Computed properties of Pb5Sn2Te7 (Immm)

This crystal was derived from Pb5Sn2Se7 (Immm; itself made from PbSe by substitution) by rearranging the Sn and Pb atoms into a pattern of space group Immm, then replacing Se by Te.

How was it computed?
VASP relaxed the cell in r2SCAN, with PBE PAW potentials (Sn_d, Te, Pb_d), a 450 eV cutoff, Gaussian smearing of 0.02 eV. That geometry also served for the hybrid HSE06 (VASP). A copy was also relaxed with PBEsol (VASP).

Computing times, on virtual CPUs of a shared Intel Xeon server
Method | k-points | One run
r2SCAN (VASP) | 6×6×6 | 3.3 min on 12 CPUs
PBEsol (VASP) | 6×6×6 | 3.8 min on 8 CPUs
HSE06 (VASP) | 3×3×3 | 9.8 min on 16 CPUs
One run is the wall time to compute the 14-atom cell from scratch, at fixed geometry with those k-points, plus any analysis of its bands, orbitals and charges, which differs between methods.

Spin-orbit coupling is left out of the properties listed below, though the crystal holds Pb and Te.

What does the calculation predict?
Method | Band gap (eV) | Formation energy (eV/atom) | Volume per atom (Å³)
r2SCAN | 0.70 | −0.438 | 34.18
HSE06 | 0.80 | n/a | n/a
PBEsol | 0.32 | −0.348 | 32.79

In r2SCAN the gap is direct; the valence edge is mainly Te p and Sn s; the conduction edge is mainly Pb p, Sn p and Te s. The tight-binding model GFN1-xTB disagrees on the volume per atom, giving 28.61 Å³.

What is known of its stability?
At 0 K, the machine-learned potential PET-MAD-S 1.6 finds it unstable, with imaginary vibration at the zone centre (down to 48i cm⁻¹).

Where are the atoms?
data_Pb5Sn2Te7
_symmetry_space_group_name_H-M 'Immm'
_symmetry_Int_Tables_number 71
_cell_length_a 4.589
_cell_length_b 6.49
_cell_length_c 32.142
_cell_angle_alpha 90
_cell_angle_beta 90
_cell_angle_gamma 90
loop_
_atom_site_label
_atom_site_fract_x
_atom_site_fract_y
_atom_site_fract_z
Te1 0.5 0 0.0729
Te2 0 0.5 0.1437
Te3 0.5 0 0.2118
Te4 0 0.5 0
Sn1 0 0 0.1427
Pb1 0 0 0
Pb2 0 0 0.4281
Pb3 0 0 0.2848

Sn has 6 Te at 3.19 to 3.24 Å.